Relaxed structures: Sc2HfP2

In Sc2HfP2, one P atom in 16 was replaced by Cl, Se or Te. All runs used one cell of 40 atoms, in which the atoms and the lattice relaxed.

Sc2HfP2 (P4/mbm), relaxed in r2SCAN+D3(BJ):
{"group": "P4/mbm", "cell": {"a": 6.962, "c": 3.611}, "sites": [["Hf", "2b", 0, 0, 0.5], ["P", "4h", 0.1478, 0.6478, 0.5], ["Sc", "4g", 0.1573, 0.3427, 0]]}

Cl substituting for P in Sc2HfP2 (P4/mbm), 1 in 16, relaxed in r2SCAN:
{"group": "Imm2", "cell": {"a": 9.937, "b": 14.483, "c": 9.937}, "sites": [["Cl", "2a", 0, 0, 0.8369], ["Hf", "4c", 0.2439, 0.5, 0.2453], ["Hf", "4c", 0.2486, 0.5, 0.7517], ["Hf", "8e", 0.2495, 0.2472, 0.7511], ["P", "2a", 0, 0, 0.1467], ["P", "2b", 0, 0.5, 0.1478], ["P", "2b", 0, 0.5, 0.8511], ["P", "4c", 0.1474, 0, 0.4991], ["P", "4c", 0.1512, 0.5, 0.4992], ["P", "4d", 0, 0.2451, 0.8527], ["P", "4d", 0, 0.2517, 0.1501], ["P", "8e", 0.1483, 0.2493, 0.5007], ["Sc", "4d", 0, 0.1257, 0.341], ["Sc", "4d", 0, 0.1273, 0.6498], ["Sc", "4d", 0, 0.3739, 0.6588], ["Sc", "4d", 0, 0.3764, 0.3452], ["Sc", "8e", 0.1572, 0.375, 0.9996], ["Sc", "8e", 0.1601, 0.1278, 0.0064]]}

Cl substituting for P in Sc2HfP2 (P4/mbm), 1 in 16, relaxed in PBEsol:
{"group": "Imm2", "cell": {"a": 9.818, "b": 14.29, "c": 9.827}, "sites": [["Cl", "2a", 0, 0, 0.8422], ["Hf", "4c", 0.2452, 0.5, 0.246], ["Hf", "4c", 0.249, 0.5, 0.7514], ["Hf", "8e", 0.2498, 0.2478, 0.7509], ["P", "2a", 0, 0, 0.1465], ["P", "2b", 0, 0.5, 0.1441], ["P", "2b", 0, 0.5, 0.8545], ["P", "4c", 0.1439, 0, 0.4994], ["P", "4c", 0.1468, 0.5, 0.4993], ["P", "4d", 0, 0.2462, 0.8561], ["P", "4d", 0, 0.251, 0.1462], ["P", "8e", 0.1451, 0.2497, 0.5006], ["Sc", "4d", 0, 0.1258, 0.3411], ["Sc", "4d", 0, 0.1268, 0.6527], ["Sc", "4d", 0, 0.3743, 0.6594], ["Sc", "4d", 0, 0.3761, 0.3432], ["Sc", "8e", 0.1585, 0.375, 0.9996], ["Sc", "8e", 0.1606, 0.127, 0.0047]]}

Cl substituting for P in Sc2HfP2 (P4/mbm), 1 in 16, relaxed in r2SCAN+D3(BJ):
{"group": "Imm2", "cell": {"a": 9.877, "b": 14.383, "c": 9.879}, "sites": [["Cl", "2a", 0, 0, 0.8393], ["Hf", "4c", 0.2443, 0.5, 0.2455], ["Hf", "4c", 0.2487, 0.5, 0.7516], ["Hf", "8e", 0.2496, 0.2474, 0.751], ["P", "2a", 0, 0, 0.1468], ["P", "2b", 0, 0.5, 0.1468], ["P", "2b", 0, 0.5, 0.8521], ["P", "4c", 0.1464, 0, 0.4993], ["P", "4c", 0.1499, 0.5, 0.4992], ["P", "4d", 0, 0.2455, 0.8537], ["P", "4d", 0, 0.2514, 0.1489], ["P", "8e", 0.1474, 0.2495, 0.5007], ["Sc", "4d", 0, 0.1258, 0.3411], ["Sc", "4d", 0, 0.1271, 0.6509], ["Sc", "4d", 0, 0.3741, 0.6589], ["Sc", "4d", 0, 0.3763, 0.3446], ["Sc", "8e", 0.1576, 0.3749, 0.9996], ["Sc", "8e", 0.1601, 0.1273, 0.0056]]}

Se substituting for P in Sc2HfP2 (P4/mbm), 1 in 16, relaxed in r2SCAN:
{"group": "Imm2", "cell": {"a": 9.932, "b": 14.524, "c": 9.942}, "sites": [["Hf", "4c", 0.2451, 0.5, 0.2469], ["Hf", "4c", 0.2496, 0.5, 0.7502], ["Hf", "8e", 0.2496, 0.2484, 0.7502], ["P", "2a", 0, 0, 0.1533], ["P", "2b", 0, 0.5, 0.1477], ["P", "2b", 0, 0.5, 0.851], ["P", "4c", 0.149, 0, 0.4996], ["P", "4c", 0.1494, 0.5, 0.4998], ["P", "4d", 0, 0.248, 0.8512], ["P", "4d", 0, 0.2508, 0.1491], ["P", "8e", 0.1488, 0.2498, 0.4999], ["Sc", "4d", 0, 0.126, 0.3426], ["Sc", "4d", 0, 0.1269, 0.6515], ["Sc", "4d", 0, 0.3746, 0.6577], ["Sc", "4d", 0, 0.3756, 0.344], ["Sc", "8e", 0.1569, 0.3747, 0.9993], ["Sc", "8e", 0.1586, 0.1266, 0.0035], ["Se", "2a", 0, 0, 0.8509]]}

Se substituting for P in Sc2HfP2 (P4/mbm), 1 in 16, relaxed in PBEsol:
{"group": "Imm2", "cell": {"a": 9.816, "b": 14.338, "c": 9.83}, "sites": [["Hf", "4c", 0.2455, 0.5, 0.2471], ["Hf", "4c", 0.2496, 0.5, 0.7502], ["Hf", "8e", 0.2497, 0.2485, 0.7502], ["P", "2a", 0, 0, 0.1511], ["P", "2b", 0, 0.5, 0.1438], ["P", "2b", 0, 0.5, 0.8546], ["P", "4c", 0.1454, 0, 0.4996], ["P", "4c", 0.1455, 0.5, 0.4998], ["P", "4d", 0, 0.2482, 0.8548], ["P", "4d", 0, 0.2506, 0.1456], ["P", "8e", 0.1454, 0.25, 0.4999], ["Sc", "4d", 0, 0.1261, 0.3419], ["Sc", "4d", 0, 0.1268, 0.6532], ["Sc", "4d", 0, 0.3747, 0.6588], ["Sc", "4d", 0, 0.3756, 0.3424], ["Sc", "8e", 0.1582, 0.3747, 0.9993], ["Sc", "8e", 0.1597, 0.1263, 0.0031], ["Se", "2a", 0, 0, 0.8539]]}

Se substituting for P in Sc2HfP2 (P4/mbm), 1 in 16, relaxed in r2SCAN+D3(BJ):
{"group": "Imm2", "cell": {"a": 9.873, "b": 14.424, "c": 9.883}, "sites": [["Hf", "4c", 0.2452, 0, 0.7531], ["Hf", "4c", 0.2496, 0, 0.2498], ["Hf", "8e", 0.2496, 0.2516, 0.2498], ["P", "2a", 0, 0, 0.148], ["P", "2a", 0, 0, 0.8533], ["P", "2b", 0, 0.5, 0.8474], ["P", "4c", 0.148, 0.5, 0.5004], ["P", "4c", 0.1484, 0, 0.5002], ["P", "4d", 0, 0.2493, 0.8518], ["P", "4d", 0, 0.2519, 0.1478], ["P", "8e", 0.148, 0.2502, 0.5001], ["Sc", "4d", 0, 0.1244, 0.6564], ["Sc", "4d", 0, 0.1254, 0.3421], ["Sc", "4d", 0, 0.3731, 0.3479], ["Sc", "4d", 0, 0.3739, 0.6575], ["Sc", "8e", 0.1572, 0.1253, 0.0007], ["Sc", "8e", 0.1588, 0.3735, 0.9967], ["Se", "2b", 0, 0.5, 0.1482]]}

Te substituting for P in Sc2HfP2 (P4/mbm), 1 in 16, relaxed in r2SCAN:
{"group": "Imm2", "cell": {"a": 9.974, "b": 14.582, "c": 9.981}, "sites": [["Hf", "4c", 0.2408, 0.5, 0.2451], ["Hf", "4c", 0.2495, 0.5, 0.7498], ["Hf", "8e", 0.2492, 0.2468, 0.7503], ["P", "2a", 0, 0, 0.1563], ["P", "2b", 0, 0.5, 0.146], ["P", "2b", 0, 0.5, 0.8501], ["P", "4c", 0.1492, 0.5, 0.5006], ["P", "4c", 0.1505, 0, 0.4986], ["P", "4d", 0, 0.2475, 0.8501], ["P", "4d", 0, 0.2519, 0.1499], ["P", "8e", 0.1488, 0.249, 0.4992], ["Sc", "4d", 0, 0.1267, 0.3413], ["Sc", "4d", 0, 0.1285, 0.6455], ["Sc", "4d", 0, 0.3744, 0.6582], ["Sc", "4d", 0, 0.3758, 0.3448], ["Sc", "8e", 0.1563, 0.3746, 0.9982], ["Sc", "8e", 0.1615, 0.1291, 0.0079], ["Te", "2a", 0, 0, 0.8574]]}

Te substituting for P in Sc2HfP2 (P4/mbm), 1 in 16, relaxed in PBEsol:
{"group": "Imm2", "cell": {"a": 9.861, "b": 14.397, "c": 9.867}, "sites": [["Hf", "4c", 0.241, 0.5, 0.245], ["Hf", "4c", 0.2494, 0.5, 0.7498], ["Hf", "8e", 0.2493, 0.2468, 0.7503], ["P", "2a", 0, 0, 0.1538], ["P", "2b", 0, 0.5, 0.1418], ["P", "2b", 0, 0.5, 0.8534], ["P", "4c", 0.1457, 0.5, 0.5004], ["P", "4c", 0.1471, 0, 0.4985], ["P", "4d", 0, 0.2474, 0.854], ["P", "4d", 0, 0.2518, 0.1466], ["P", "8e", 0.1454, 0.2493, 0.4992], ["Sc", "4d", 0, 0.1268, 0.3407], ["Sc", "4d", 0, 0.1283, 0.647], ["Sc", "4d", 0, 0.3742, 0.6593], ["Sc", "4d", 0, 0.376, 0.3434], ["Sc", "8e", 0.1576, 0.3745, 0.9979], ["Sc", "8e", 0.1627, 0.129, 0.0079], ["Te", "2a", 0, 0, 0.8596]]}

Te substituting for P in Sc2HfP2 (P4/mbm), 1 in 16, relaxed in r2SCAN+D3(BJ):
{"group": "Imm2", "cell": {"a": 9.916, "b": 14.481, "c": 9.922}, "sites": [["Hf", "4c", 0.241, 0.5, 0.2451], ["Hf", "4c", 0.2495, 0.5, 0.7499], ["Hf", "8e", 0.2492, 0.2468, 0.7503], ["P", "2a", 0, 0, 0.1553], ["P", "2b", 0, 0.5, 0.1449], ["P", "2b", 0, 0.5, 0.851], ["P", "4c", 0.1483, 0.5, 0.5005], ["P", "4c", 0.1496, 0, 0.4985], ["P", "4d", 0, 0.2475, 0.8512], ["P", "4d", 0, 0.2518, 0.149], ["P", "8e", 0.1479, 0.2491, 0.4992], ["Sc", "4d", 0, 0.1267, 0.3412], ["Sc", "4d", 0, 0.1284, 0.6459], ["Sc", "4d", 0, 0.3743, 0.6585], ["Sc", "4d", 0, 0.3758, 0.3445], ["Sc", "8e", 0.1567, 0.3745, 0.9981], ["Sc", "8e", 0.1618, 0.129, 0.0078], ["Te", "2a", 0, 0, 0.858]]}
